Relaxed structures: ZnSnSb2

The amount of Al in ZnSnSb2 was varied, by putting it in place of one Sn atom in cells of 32 and 16 atoms. In each cell the atoms and the lattice relaxed.

ZnSnSb2 (I-42d), relaxed in LDA (VASP):
{"group": "I-42d", "cell": {"a": 6.22, "c": 12.504}, "sites": [["Sb", "8d", 0.2207, 0.75, 0.125], ["Sn", "4b", 0, 0, 0.5], ["Zn", "4a", 0, 0, 0]]}

ZnSnSb2 (I-42d), relaxed in rSCAN (VASP):
{"group": "I-42d", "cell": {"a": 6.318, "c": 12.677}, "sites": [["Sb", "8d", 0.2238, 0.75, 0.125], ["Sn", "4b", 0, 0, 0.5], ["Zn", "4a", 0, 0, 0]]}

ZnSnSb2 (I-42d), relaxed in PBE (CP2K):
{"group": "I-42d", "cell": {"a": 6.419, "c": 12.906}, "sites": [["Sb", "8d", 0.2242, 0.75, 0.125], ["Sn", "4b", 0, 0, 0.5], ["Zn", "4a", 0, 0, 0]]}

Al substituting for Sn in ZnSnSb2 (I-42d), 12.5% Al, relaxed in LDA (VASP):
{"group": "I-4", "cell": {"a": 8.745, "c": 24.948}, "sites": [["Al", "2b", 0, 0, 0.5], ["Sb", "8g", 0.0139, 0.2531, 0.4411], ["Sb", "8g", 0.0147, 0.7646, 0.1868], ["Sb", "8g", 0.0153, 0.2666, 0.9376], ["Sb", "8g", 0.0154, 0.7651, 0.687], ["Sn", "2a", 0, 0, 0], ["Sn", "2c", 0, 0.5, 0.25], ["Sn", "2d", 0, 0.5, 0.75], ["Sn", "8g", 0.2466, 0.7503, 0.3763], ["Zn", "4e", 0, 0, 0.2498], ["Zn", "4f", 0, 0.5, 0.0022], ["Zn", "8g", 0.2449, 0.2512, 0.3765]]}

Al substituting for Sn in ZnSnSb2 (I-42d), 12.5% Al, relaxed in rSCAN (VASP):
{"group": "I-4", "cell": {"a": 8.877, "c": 25.313}, "sites": [["Al", "2b", 0, 0, 0.5], ["Sb", "8g", 0.0122, 0.2513, 0.441], ["Sb", "8g", 0.0133, 0.2651, 0.9377], ["Sb", "8g", 0.0138, 0.7631, 0.1868], ["Sb", "8g", 0.014, 0.7635, 0.687], ["Sn", "2a", 0, 0, 0], ["Sn", "2c", 0, 0.5, 0.25], ["Sn", "2d", 0, 0.5, 0.75], ["Sn", "8g", 0.2466, 0.7501, 0.3762], ["Zn", "4e", 0, 0, 0.2499], ["Zn", "4f", 0, 0.5, 0.0026], ["Zn", "8g", 0.245, 0.2507, 0.3769]]}

Al substituting for Sn in ZnSnSb2 (I-42d), 12.5% Al, relaxed in PBE (CP2K):
{"group": "I-4", "cell": {"a": 9.021, "c": 25.726}, "sites": [["Al", "2b", 0, 0, 0.5], ["Sb", "8g", 0.0122, 0.2501, 0.4412], ["Sb", "8g", 0.0127, 0.7629, 0.1867], ["Sb", "8g", 0.0131, 0.2652, 0.9379], ["Sb", "8g", 0.0147, 0.7633, 0.687], ["Sn", "2a", 0, 0, 0], ["Sn", "2c", 0, 0.5, 0.25], ["Sn", "2d", 0, 0.5, 0.75], ["Sn", "8g", 0.2465, 0.7512, 0.3763], ["Zn", "4e", 0, 0, 0.2499], ["Zn", "4f", 0, 0.5, 0.003], ["Zn", "8g", 0.2452, 0.252, 0.377]]}

Al substituting for Sn in ZnSnSb2 (I-42d), 25% Al, relaxed in LDA (VASP):
16
Lattice="-3.087 3.0905 -6.1759 3.087 -3.0905 -6.1759 -6.1667 -6.1737 0" pbc="T T T"
Sn -3.083 -3.087 -12.347
Zn 0 0 -12.29
Sn -3.122 -6.181 -9.258
Zn -6.15 -3.143 -9.267
Zn -0.016 -3.031 -9.267
Sn -3.045 0.008 -9.258
Sb -4.694 -4.527 -7.651
Sb -1.472 -1.647 -7.651
Zn -3.083 -3.087 -6.238
Al 0 0 -6.168
Sb -4.513 -7.65 -4.706
Sb -1.654 1.476 -4.706
Sb -1.736 -4.618 -4.624
Sb -4.431 -1.556 -4.624
Sb -4.627 -4.834 -1.556
Sb -1.54 -1.339 -1.556

Al substituting for Sn in ZnSnSb2 (I-42d), 25% Al, relaxed in rSCAN (VASP):
16
Lattice="-3.1353 3.1364 -6.2669 3.1353 -3.1364 -6.2669 -6.2595 -6.2616 0" pbc="T T T"
Zn 0 0 -12.486
Sn -3.172 -6.262 -9.393
Zn -6.257 -3.205 -9.402
Zn -0.003 -3.057 -9.402
Sn -3.088 0 -9.393
Sb -4.767 -4.607 -7.756
Sb -1.493 -1.655 -7.756
Zn -3.13 -3.131 -6.314
Al 0 0 -6.257
Sb -4.603 -7.769 -4.783
Sb -1.657 1.507 -4.783
Sb -1.742 -4.698 -4.686
Sb -4.517 -1.564 -4.686
Sb -4.697 -4.879 -1.586
Sb -1.563 -1.382 -1.586
Sn -3.13 -3.131 0.001

Al substituting for Sn in ZnSnSb2 (I-42d), 25% Al, relaxed in PBE (CP2K):
16
Lattice="-3.1813 3.184 -6.38 3.1813 -3.184 -6.38 -6.3465 -6.3518 0" pbc="T T T"
Sn -3.173 -3.176 -12.755
Zn 0 0 -12.7
Sn -3.213 -6.367 -9.563
Zn -6.327 -3.248 -9.571
Zn -0.019 -3.104 -9.571
Sn -3.134 0.015 -9.563
Sb -4.835 -4.688 -7.896
Sb -1.512 -1.663 -7.896
Zn -3.173 -3.176 -6.439
Al 0 0 -6.369
Sb -4.667 -7.869 -4.873
Sb -1.679 1.517 -4.873
Sb -1.761 -4.758 -4.774
Sb -4.586 -1.594 -4.774
Sb -4.757 -4.955 -1.612
Sb -1.589 -1.397 -1.612
